BaHgIn (C2/m)

BaHgIn was derived from BaZnIn (C2/m) by replacing Zn by Hg.

The geometry is from r2SCAN (VASP, 520 eV cutoff) under symmetry constraints. Values from PBEsol (Quantum ESPRESSO) and the machine-learned potential PET-OMat-S follow a separate relaxation.

Computing times, on virtual CPUs of a shared Intel Xeon server
Method | k-points | One run
r2SCAN (VASP) | 9×9×7 | not given
r2SCAN (GPAW) | 9×9×7 | 16 min on 8 CPUs
PBEsol (Quantum ESPRESSO) | 9×9×7 | not given
PET-OMat-S | n/a | under 1 s on 1 CPU
One run is the wall time to compute the 6-atom cell from scratch, at fixed geometry with those k-points, plus any analysis of its bands, orbitals and charges, which differs between methods.

The density of states is a broadened average over interpolated bands, and can be 20% or more from the value at the Fermi level itself.

data_BaHgIn
_symmetry_space_group_name_H-M 'C2/m'
_symmetry_Int_Tables_number 12
_cell_length_a 11.938
_cell_length_b 5.162
_cell_length_c 8.45
_cell_angle_alpha 90
_cell_angle_beta 132.3
_cell_angle_gamma 90
loop_
_atom_site_label
_atom_site_fract_x
_atom_site_fract_y
_atom_site_fract_z
Hg1 0.3281 0 0.2743
In1 0.6593 0 0.0998
Ba1 0.0417 0 0.3047

Property | r2SCAN | PBEsol | PET-OMat-S
Formation energy (eV/atom) | −0.604 | −0.548 | −0.489
Volume per atom (Å³) | 32.10 | 30.58 | 33.06
Bulk modulus (GPa) | n/a | n/a | 29
Density of states at E_F (states/eV per atom) | 0.55 | 0.63 | n/a

It has no band gap in r2SCAN, and the states at the Fermi level are mainly In p and Hg p.

At 0 K, PET-OMat-S finds no imaginary vibration in a supercell of 48 atoms.